Trigonal Pb2Si4CGe5 from first principles

Pb2Si4CGe5 was modelled from Sn2Si4CGe5 (R3; itself made from SiGe by substitution) by replacing Sn by Pb.

r2SCAN: meta-GGA DFT (VASP), gave the structure
HSE06: hybrid DFT (VASP), at the r2SCAN geometry
PBEsol: plane-wave DFT (GPAW), relaxed for itself

Computing times, on virtual CPUs of a shared Intel Xeon server
Method | k-points | One run
r2SCAN (VASP) | 6×6×6 | not given
r2SCAN (GPAW) | 6×6×6 | 8.1 min on 8 CPUs
PBEsol (GPAW) | 6×6×6 | 3.1 min on 6 CPUs
HSE06 (VASP) | 6×6×6 | not given
One run is the wall time to compute the 12-atom cell from scratch, at fixed geometry with those k-points, plus any analysis of its bands, orbitals and charges, which differs between methods. HSE06 (VASP) takes its exact exchange from every second k-point along each axis.

The cell's proportions changed by 23% as it relaxed. A machine-learned potential finds that this structure, once disturbed, distorts and gains at least 12 meV per atom. The formation energy's elemental references include diamond-cubic C. HSE06 tends to make a metal's bands too wide and its moments too large, so a GGA is often nearer to measurement. The density of states is a broadened average over interpolated bands, and can be 20% or more from the value at the Fermi level itself.

data_Pb2Si4CGe5
_symmetry_space_group_name_H-M 'R3'
_symmetry_Int_Tables_number 146
_cell_length_a 6.274
_cell_length_b 6.274
_cell_length_c 22.105
_cell_angle_alpha 90
_cell_angle_beta 90
_cell_angle_gamma 120
loop_
_atom_site_label
_atom_site_fract_x
_atom_site_fract_y
_atom_site_fract_z
C1 0 0 0.7977
Si1 0.3672 0.0409 0.1256
Si2 0 0 0.2989
Ge1 0 0 0.4989
Ge2 0.0509 0.2811 0.0201
Ge3 0 0 0.1776
Pb1 0 0 0.6294
Pb2 0 0 0.9101

Property | Method and value
Formation energy (eV/atom) | r2SCAN gives 0.341, PBEsol gives 0.292
Volume per atom (Å³) | r2SCAN gives 20.93, PBEsol gives 20.57
Density of states within 0.4 eV of E_F (states/eV per atom) | r2SCAN gives 0.27, HSE06 gives 0.23, PBEsol gives 0.32

It has no band gap in r2SCAN. It has none in HSE06 either.

At 0 K, the machine-learned potential PET-OMat-S finds no imaginary vibration at the zone centre. In r2SCAN it is unstable against its elements.